Relaxed structures: In2GaAl2Sb5

Films of In2GaAl2Sb5 with (11-20) faces were cut to different thicknesses. Each has the bulk's composition, and bare surfaces. Indices refer to the conventional cell of the ordered crystal (R3m). The in-plane lattice was held at the bulk's, and all atoms relaxed.

The (11-20) surface of In2GaAl2Sb5 (R3m), 4.5 Å film, relaxed in PBE (VASP):
20
Lattice="18.6442 0 0 -1.0946 7.7478 0 0 0 15.2588" pbc="T T F"
Sb 9.655 2.933 6.047
Sb 5.161 7.406 6.08
Sb 17.44 1.358 6.31
Sb 2.024 4.37 6.298
Sb 13.126 6.136 6.276
In 7.186 2.102 7.243
In 10.602 5.298 7.349
Al 2.874 6.72 7.302
Al 15.083 0.678 7.397
Ga -0.337 3.674 7.352
In 11.149 1.424 7.91
Al 14.536 4.552 7.862
Ga -0.885 7.548 7.907
Al 3.421 2.846 7.957
In 6.639 5.976 8.015
Sb 16.892 5.232 8.949
Sb 2.571 0.497 8.961
Sb 13.673 2.262 8.983
Sb 5.709 3.533 9.178
Sb 9.108 6.807 9.212

The (11-20) surface of In2GaAl2Sb5 (R3m), 6.8 Å film, relaxed in PBE (VASP):
30
Lattice="18.6442 0 0 -1.0946 7.7478 0 0 0 17.5175" pbc="T T F"
Sb 9.92 2.655 6.104
Sb 5.28 7.22 6.108
Sb 17.642 1.166 6.33
Sb 2.168 4.231 6.321
Sb 13.394 5.886 6.313
In 7.2 2.11 6.809
In 10.647 5.298 6.878
Ga -0.35 3.68 7.033
Al 2.818 6.747 7.026
Al 15.122 0.635 7.077
Ga 18.466 0.187 8.759
Sb 2.544 0.56 8.759
In 10.791 1.847 8.759
Sb 13.703 2.208 8.759
Al 2.982 3.291 8.759
Sb 5.694 3.575 8.759
Al 14.177 4.941 8.759
Sb 16.892 5.225 8.759
In 6.175 6.412 8.759
Sb 9.072 6.778 8.759
Al 15.122 0.635 10.441
Ga -0.35 3.68 10.484
Al 2.818 6.747 10.491
In 10.647 5.298 10.64
In 7.2 2.11 10.709
Sb 17.642 1.166 11.188
Sb 2.168 4.231 11.196
Sb 13.394 5.886 11.204
Sb 9.92 2.655 11.413
Sb 5.28 7.22 11.409

The (11-20) surface of In2GaAl2Sb5 (R3m), 9.0 Å film, relaxed in PBE (VASP):
40
Lattice="18.6442 0 0 -1.0946 7.7478 0 0 0 19.7763" pbc="T T F"
Sb 9.894 2.674 5.979
Sb 5.254 7.246 6.001
Sb 2.15 4.232 6.329
Sb 13.425 5.879 6.316
Sb 17.648 1.171 6.359
In 7.241 2.059 6.886
In 10.718 5.21 6.983
Al 2.874 6.706 7.113
Al 15.175 0.581 7.212
Ga -0.319 3.643 7.174
In 10.876 1.727 8.516
In 6.326 6.308 8.506
Ga 18.57 0.102 8.681
Al 3.076 3.195 8.658
Al 14.243 4.839 8.68
Sb 2.614 0.493 8.85
Sb 13.735 2.142 8.844
Sb 5.759 3.525 8.823
Sb 9.167 6.701 8.829
Sb 16.939 5.173 8.872
Sb 17.486 1.299 10.904
Sb 9.715 2.827 10.948
Sb 2.067 4.366 10.926
Sb 13.188 6.016 10.932
Sb 5.212 7.399 10.953
Al 14.791 0.965 11.096
Ga 18.022 3.975 11.095
Al 2.528 7.069 11.118
In 6.873 2.434 11.27
In 10.328 5.601 11.26
Al 14.628 4.455 12.565
Ga -0.867 7.517 12.602
Al 3.422 2.832 12.663
In 11.265 1.336 12.793
In 6.693 5.933 12.89
Sb 2.697 0.358 13.447
Sb 17.101 5.044 13.418
Sb 13.972 2.005 13.46
Sb 5.801 3.372 13.775
Sb 9.347 6.548 13.797
